Relaxed structures: InTe

In InTe, every Te atom was replaced by P, S or Se. Each began in the structure of InTe, and the atoms and the lattice relaxed within its symmetry.

InTe (Pm-3m), unstable to distortion according to a learned potential, relaxed in PBEsol (our DFT code):
{"group": "Pm-3m", "cell": {"a": 3.792}, "sites": [["In", "1a", 0, 0, 0], ["Te", "1b", 0.5, 0.5, 0.5]]}

InTe (Pm-3m), unstable to distortion according to a learned potential, relaxed in MS0 (VASP):
{"group": "Pm-3m", "cell": {"a": 3.801}, "sites": [["In", "1a", 0, 0, 0], ["Te", "1b", 0.5, 0.5, 0.5]]}

InP (Pm-3m), unstable to distortion according to a learned potential, relaxed in r2SCAN (our DFT code):
{"group": "Pm-3m", "cell": {"a": 3.425}, "sites": [["In", "1a", 0, 0, 0], ["P", "1b", 0.5, 0.5, 0.5]]}

InP (Pm-3m), unstable to distortion according to a learned potential, relaxed in PBEsol (our DFT code):
{"group": "Pm-3m", "cell": {"a": 3.39}, "sites": [["In", "1a", 0, 0, 0], ["P", "1b", 0.5, 0.5, 0.5]]}

InP (Pm-3m), unstable to distortion according to a learned potential, relaxed in MS0 (VASP):
{"group": "Pm-3m", "cell": {"a": 3.416}, "sites": [["In", "1a", 0, 0, 0], ["P", "1b", 0.5, 0.5, 0.5]]}

InS (Pm-3m), unstable to distortion according to a learned potential, relaxed in r2SCAN (our DFT code):
{"group": "Pm-3m", "cell": {"a": 3.45}, "sites": [["In", "1a", 0, 0, 0], ["S", "1b", 0.5, 0.5, 0.5]]}

InS (Pm-3m), unstable to distortion according to a learned potential, relaxed in PBEsol (our DFT code):
{"group": "Pm-3m", "cell": {"a": 3.41}, "sites": [["In", "1a", 0, 0, 0], ["S", "1b", 0.5, 0.5, 0.5]]}

InS (Pm-3m), unstable to distortion according to a learned potential, relaxed in MS0 (VASP):
{"group": "Pm-3m", "cell": {"a": 3.455}, "sites": [["In", "1a", 0, 0, 0], ["S", "1b", 0.5, 0.5, 0.5]]}

InSe (Pm-3m), unstable to distortion according to a learned potential, relaxed in r2SCAN (our DFT code):
{"group": "Pm-3m", "cell": {"a": 3.599}, "sites": [["In", "1a", 0, 0, 0], ["Se", "1b", 0.5, 0.5, 0.5]]}

InSe (Pm-3m), unstable to distortion according to a learned potential, relaxed in MS0 (VASP):
{"group": "Pm-3m", "cell": {"a": 3.588}, "sites": [["In", "1a", 0, 0, 0], ["Se", "1b", 0.5, 0.5, 0.5]]}

InSe (Pm-3m), held on the lattice of InTe, relaxed in r2SCAN (our DFT code):
{"group": "Pm-3m", "cell": {"a": 3.86}, "sites": [["In", "1a", 0, 0, 0], ["Se", "1b", 0.5, 0.5, 0.5]]}

InSe (Pm-3m), held on the lattice of InTe, relaxed in PBEsol (our DFT code):
{"group": "Pm-3m", "cell": {"a": 3.792}, "sites": [["In", "1a", 0, 0, 0], ["Se", "1b", 0.5, 0.5, 0.5]]}

InSe (Pm-3m), held on the lattice of InTe, relaxed in MS0 (VASP):
{"group": "Pm-3m", "cell": {"a": 3.801}, "sites": [["In", "1a", 0, 0, 0], ["Se", "1b", 0.5, 0.5, 0.5]]}
